Relaxed structures: TaWSi2C4

Biaxial strain was applied to TaWSi2C4 in the (0001) plane. Positive strain is tensile. Indices refer to the conventional cell of the ordered crystal (P3m1). The atoms and the rest of the lattice relaxed, so that the only stress is the imposed one.

TaWSi2C4 (P3m1), -0.8% biaxial strain in the (0001) plane, relaxed in r2SCAN (VASP):
{"group": "P3m1", "cell": {"a": 3.143, "c": 11.035}, "sites": [["C", "1a", 0, 0, 0.7284], ["C", "1b", "1/3", "2/3", 0.0095], ["C", "1b", "1/3", "2/3", 0.5014], ["C", "1c", "2/3", "1/3", 0.2754], ["Si", "1b", "1/3", "2/3", 0.6762], ["Si", "1c", "2/3", "1/3", 0.4474], ["Ta", "1a", 0, 0, 0.9241], ["W", "1b", "1/3", "2/3", 0.1895]]}

TaWSi2C4 (P3m1), -0.8% biaxial strain in the (0001) plane, relaxed in PBE (VASP):
{"group": "P3m1", "cell": {"a": 3.151, "c": 11.103}, "sites": [["C", "1a", 0, 0, 0.7283], ["C", "1b", "1/3", "2/3", 0.0099], ["C", "1b", "1/3", "2/3", 0.5015], ["C", "1c", "2/3", "1/3", 0.2756], ["Si", "1b", "1/3", "2/3", 0.6763], ["Si", "1c", "2/3", "1/3", 0.4477], ["Ta", "1a", 0, 0, 0.9232], ["W", "1b", "1/3", "2/3", 0.1895]]}

TaWSi2C4 (P3m1), -1.6% biaxial strain in the (0001) plane, relaxed in r2SCAN (VASP):
{"group": "P3m1", "cell": {"a": 3.118, "c": 11.086}, "sites": [["C", "1a", 0, 0, 0.7281], ["C", "1b", "1/3", "2/3", 0.01], ["C", "1b", "1/3", "2/3", 0.5018], ["C", "1c", "2/3", "1/3", 0.2765], ["Si", "1b", "1/3", "2/3", 0.6757], ["Si", "1c", "2/3", "1/3", 0.4477], ["Ta", "1a", 0, 0, 0.923], ["W", "1b", "1/3", "2/3", 0.1892]]}

TaWSi2C4 (P3m1), -1.6% biaxial strain in the (0001) plane, relaxed in PBE (VASP):
{"group": "P3m1", "cell": {"a": 3.126, "c": 11.157}, "sites": [["C", "1a", 0, 0, 0.7281], ["C", "1b", "1/3", "2/3", 0.0104], ["C", "1b", "1/3", "2/3", 0.5019], ["C", "1c", "2/3", "1/3", 0.2767], ["Si", "1b", "1/3", "2/3", 0.6757], ["Si", "1c", "2/3", "1/3", 0.448], ["Ta", "1a", 0, 0, 0.922], ["W", "1b", "1/3", "2/3", 0.1892]]}

TaWSi2C4 (P3m1), -2.4% biaxial strain in the (0001) plane, relaxed in r2SCAN (VASP):
{"group": "P3m1", "cell": {"a": 3.092, "c": 11.137}, "sites": [["C", "1a", 0, 0, 0.7279], ["C", "1b", "1/3", "2/3", 0.0104], ["C", "1b", "1/3", "2/3", 0.5022], ["C", "1c", "2/3", "1/3", 0.2776], ["Si", "1b", "1/3", "2/3", 0.6752], ["Si", "1c", "2/3", "1/3", 0.448], ["Ta", "1a", 0, 0, 0.9218], ["W", "1b", "1/3", "2/3", 0.1888]]}

TaWSi2C4 (P3m1), -2.4% biaxial strain in the (0001) plane, relaxed in PBE (VASP):
{"group": "P3m1", "cell": {"a": 3.1, "c": 11.21}, "sites": [["C", "1a", 0, 0, 0.7279], ["C", "1b", "1/3", "2/3", 0.0108], ["C", "1b", "1/3", "2/3", 0.5024], ["C", "1c", "2/3", "1/3", 0.2779], ["Si", "1b", "1/3", "2/3", 0.6752], ["Si", "1c", "2/3", "1/3", 0.4482], ["Ta", "1a", 0, 0, 0.9208], ["W", "1b", "1/3", "2/3", 0.1889]]}

TaWSi2C4 (P3m1), -2.4% biaxial strain in the (0001) plane, other dimensions held, relaxed in r2SCAN (VASP):
{"group": "P3m1", "cell": {"a": 3.092, "c": 10.977}, "sites": [["C", "1a", 0, 0, 0.7274], ["C", "1b", "1/3", "2/3", 0.0101], ["C", "1b", "1/3", "2/3", 0.502], ["C", "1c", "2/3", "1/3", 0.2774], ["Si", "1b", "1/3", "2/3", 0.6755], ["Si", "1c", "2/3", "1/3", 0.4482], ["Ta", "1a", 0, 0, 0.922], ["W", "1b", "1/3", "2/3", 0.1894]]}

TaWSi2C4 (P3m1), -2.4% biaxial strain in the (0001) plane, other dimensions held, relaxed in PBE (VASP):
{"group": "P3m1", "cell": {"a": 3.1, "c": 11.049}, "sites": [["C", "1a", 0, 0, 0.7273], ["C", "1b", "1/3", "2/3", 0.0105], ["C", "1b", "1/3", "2/3", 0.5021], ["C", "1c", "2/3", "1/3", 0.2777], ["Si", "1b", "1/3", "2/3", 0.6755], ["Si", "1c", "2/3", "1/3", 0.4485], ["Ta", "1a", 0, 0, 0.921], ["W", "1b", "1/3", "2/3", 0.1894]]}
